Crystal record: TlInRuH6 (P312)

TlInRuH6 was derived from KInRuH6 (P312) by replacing K by Tl.

Method
PBEsol: plane-wave DFT (our DFT code), gave the structure
HSE06: hybrid DFT (our DFT code), relaxed for itself
MACE-MPA-0: machine-learned potential, relaxed for itself
r2SCAN: meta-GGA DFT (our DFT code), relaxed for itself

Computing times, on virtual CPUs of a shared AMD EPYC server
Method | k-points | One run
PBEsol (our DFT code) | 7×7×5 | 23 s on 1 CPU
r2SCAN (our DFT code) | 7×7×5 | 14 s on 1 CPU
mTASK (VASP) | 7×7×5 | not given
DD-RSH-CAM (VASP) | 4×4×3 | not given
HSE06 (our DFT code) | 7×7×5 | 56 s on 2 CPUs
RPA@r2SCAN (VASP) | n/a | not given
MACE-MPA-0 | n/a | under 1 s on 1 CPU
PBEsol+DMFT (w2dynamics) | 10×10×8 | not given
One run is the wall time to compute the 9-atom cell from scratch, at fixed geometry with those k-points, plus any analysis of its bands, orbitals and charges, which differs between methods. One run of DD-RSH-CAM (VASP) leaves out the run for its permittivity. The RPA's time for a cell covers about twenty starts of its program, on the primitive cell and several k-meshes, which count as one run. DMFT's k-points and times are for primitive cells, which can have fewer atoms, and one run covers its bands and all the iterations of its loop.

Spin-orbit coupling is left out of the properties listed below, though the crystal holds Tl.

Structure
data_TlInRuH6
_symmetry_space_group_name_H-M 'P312'
_symmetry_Int_Tables_number 149
_cell_length_a 4.682
_cell_length_b 4.682
_cell_length_c 5.824
_cell_angle_alpha 90
_cell_angle_beta 90
_cell_angle_gamma 120
loop_
_atom_site_label
_atom_site_fract_x
_atom_site_fract_y
_atom_site_fract_z
H1 0.099 0.3733 0.3089
Tl1 0 0 0
Ru1 0.3333 0.6667 0.5
In1 0.6667 0.3333 0.5

Tl has 6 H at 2.39 Å.

Properties
Band gap (eV): PBEsol gives 1.10, HSE06 gives 2.28, r2SCAN gives 1.54
Formation energy (eV/atom): PBEsol gives 0.015, HSE06 gives −0.018, MACE-MPA-0 gives −0.005, r2SCAN gives 0.012
Volume per atom (Å³): PBEsol gives 12.29, HSE06 gives 12.78, MACE-MPA-0 gives 12.90, r2SCAN gives 12.65
Bulk modulus (GPa): PBEsol gives 45, HSE06 gives 44, MACE-MPA-0 gives 47, r2SCAN gives 45
Harmonic-mean electron mass (m_e): PBEsol gives 0.529, HSE06 gives 0.518, r2SCAN gives 0.526
Harmonic-mean hole mass (m_e): PBEsol gives 0.96

In PBEsol the gap is indirect. Dynamical mean-field theory (PBEsol+DMFT in w2dynamics; U = 4.7 eV and J = 0.62 eV on Ru d) describes the paramagnet at 600 K. Such results depend on U and J, and a gap is typically 0.6 eV off. The paramagnet is an insulator, whose states are 66% Ru d just below the gap and 23% just above. It has a gap of about 1.2 eV and no large unscreened d moment.

Stability
At 0 K, PBEsol finds no imaginary vibration at the zone centre, though MACE-MPA-0 finds a vibration that is very soft or unstable. The RPA's numerical error is about 5 meV per atom in a crystal with a clear gap and 15 in one without, or at times three times that, so it doesn't resolve smaller differences. In RPA@r2SCAN (VASP), at the PBEsol geometry and so with some strain energy, this crystal's formation energy from the elements is 0.122 eV/atom.